Relaxed structures: PtAgCu3

Shear strain was applied to PtAgCu3 between [010] and [001]. The strain is the decrease of the right angle between them, in hundredths of a radian. Indices refer to the conventional cell of the ordered crystal (Cm). Only the atoms relaxed in the strained cells.

PtAgCu3 (Cm), +2.25% shear strain between [010] and [001], relaxed in PBE (VASP):
5
Lattice="-2.8159 -0.0316 0 1.3784 -2.615 3.7353 1.4531 4.021 3.7279" pbc="T T T"
Cu -1.416 -0.34 2.13
Ag 0.031 1.923 3.054
Cu 1.382 -2.568 3.771
Pt -0.018 -0.509 4.368
Cu 1.431 1.628 5.339
